Monoclinic Ge2TiCl7F from first principles

This crystal was built from Ge2SnF8 (C2/m) by replacing 87.5% of the F by Cl in an ordered pattern, then replacing Sn by Ti.

Method
We optimised the atoms and lattice with plane-wave r2SCAN+rVV10 in VASP, keeping the symmetry. We then ran the hybrid HSE06 (VASP) on the result. For comparison we relaxed it with rev-vdW-DF2 (VASP).

Computing times, on virtual CPUs of a shared Intel Xeon server
Method | k-points | One run
r2SCAN+rVV10 (VASP) | 4×4×5 | not given
rev-vdW-DF2 (VASP) | 4×4×5 | not given
r2SCAN (GPAW) | 4×4×5 | 13 min on 4 CPUs
HLE17 (VASP) | 4×4×5 | not given
HSE06 (VASP) | 2×2×3 | not given
One run is the wall time to compute the 11-atom cell from scratch, at fixed geometry with those k-points, plus any analysis of its bands, orbitals and charges, which differs between methods. Semilocal runs correct the energies, forces and stresses of HSE06 (VASP) for a coarse k-mesh, and a single run's time leaves them out.

A machine-learned potential finds that this structure, once disturbed, distorts and gains at least 19 meV per atom. The HSE06 k-mesh is coarse, which can put its gap about 0.05 eV off.

Structure
The crystal is monoclinic (Cm). Its primitive cell in POSCAR format:
Ge2TiCl7F
1.0
5.5669 -4.2805 -0.1415
5.5669 4.2805 -0.1415
-1.8927 0 5.6418
F Cl Ge Ti
1 7 2 1
Direct
0.1053 0.1053 0.7904
0.8832 0.8832 0.2539
0.3995 0.3995 0.1657
0.5846 0.5846 0.8182
0.9458 0.3241 0.2378
0.0524 0.6759 0.7542
0.6759 0.0524 0.7542
0.3241 0.9458 0.2378
0.3539 0.3539 0.7648
0.6658 0.6658 0.2453
0.0095 0.0095 0.9777

Ti has 5 Cl at 2.34 to 2.50 and 1 F at 1.79 Å.

Properties
Band gap (eV): r2SCAN+rVV10 gives 1.78, HSE06 gives 2.52, rev-vdW-DF2 gives 1.54
Formation energy (eV/atom): r2SCAN+rVV10 gives −1.513, rev-vdW-DF2 gives −1.455
Volume per atom (Å³): r2SCAN+rVV10 gives 24.24, rev-vdW-DF2 gives 24.46
Harmonic-mean hole mass (m_e): HSE06 gives 2.23

In r2SCAN+rVV10 the gap is nearly direct; the valence edge is mainly Cl p; the conduction edge is mainly Ti d. Local-orbital LDA in the program GPAW disagrees on the harmonic-mean hole mass, giving 1.41 m_e.